Relaxed structures: ZnBiS

In ZnBiS, every Bi atom was replaced by As, Mo or Sb. Each began in the structure of ZnBiS, and the atoms and the lattice relaxed within its symmetry.

ZnBiS (Pnma), unstable to distortion according to a learned potential, relaxed in PBEsol (VASP):
{"group": "Pnma", "cell": {"a": 13.601, "b": 3.987, "c": 5.836}, "sites": [["Bi", "4c", 0.0005, 0.25, 0.3187], ["S", "4c", 0.1962, 0.25, 0.06], ["Zn", "4c", 0.1969, 0.75, 0.8593]]}

ZnBiS (Pnma), unstable to distortion according to a learned potential, relaxed in LDA (CP2K):
{"group": "Pnma", "cell": {"a": 13.46, "b": 3.956, "c": 5.793}, "sites": [["Bi", "4c", 0.0002, 0.75, 0.6793], ["S", "4c", 0.1971, 0.25, 0.0564], ["Zn", "4c", 0.1965, 0.75, 0.8568]]}

ZnAsS (Pnma), relaxed in PBEsol (VASP):
{"group": "Pnma", "cell": {"a": 12.067, "b": 3.686, "c": 5.906}, "sites": [["As", "4c", 0.0002, 0.25, 0.3661], ["S", "4c", 0.1818, 0.25, 0.0696], ["Zn", "4c", 0.1825, 0.75, 0.8408]]}

ZnAsS (Pnma), relaxed in LDA (CP2K):
{"group": "Pnma", "cell": {"a": 11.938, "b": 3.664, "c": 5.841}, "sites": [["As", "4c", 0.0015, 0.25, 0.3649], ["S", "4c", 0.1827, 0.25, 0.0695], ["Zn", "4c", 0.1807, 0.75, 0.8408]]}

ZnSbS (Pnma), unstable to distortion according to a learned potential, relaxed in PBEsol (VASP):
{"group": "Pnma", "cell": {"a": 13.063, "b": 3.908, "c": 5.879}, "sites": [["S", "4c", 0.1943, 0.25, 0.0654], ["Sb", "4c", 0.0021, 0.25, 0.3343], ["Zn", "4c", 0.1894, 0.75, 0.8564]]}

ZnSbS (Pnma), unstable to distortion according to a learned potential, relaxed in LDA (CP2K):
{"group": "Pnma", "cell": {"a": 13.037, "b": 3.88, "c": 5.812}, "sites": [["S", "4c", 0.1948, 0.25, 0.0618], ["Sb", "4c", 0.0004, 0.25, 0.3347], ["Zn", "4c", 0.1902, 0.75, 0.8534]]}

ZnMoS (Pnma), held on the lattice of ZnBiS, relaxed in r2SCAN (VASP):
{"group": "Pnma", "cell": {"a": 13.872, "b": 4.004, "c": 5.946}, "sites": [["Mo", "4c", 0.0377, 0.25, 0.4325], ["S", "4c", 0.1319, 0.25, 0.1052], ["Zn", "4c", 0.0883, 0.75, 0.8901]]}

ZnMoS (Pnma), held on the lattice of ZnBiS, relaxed in PBEsol (VASP):
{"group": "Pnma", "cell": {"a": 13.517, "b": 3.994, "c": 5.844}, "sites": [["Mo", "4c", 0.0477, 0.25, 0.4503], ["S", "4c", 0.1284, 0.25, 0.0932], ["Zn", "4c", 0.0815, 0.75, 0.8731]]}

ZnMoS (Pnma), held on the lattice of ZnBiS, relaxed in LDA (CP2K):
{"group": "Pnma", "cell": {"a": 13.41, "b": 3.962, "c": 5.795}, "sites": [["Mo", "4c", 0.0476, 0.25, 0.4489], ["S", "4c", 0.1294, 0.25, 0.0913], ["Zn", "4c", 0.0844, 0.75, 0.869]]}
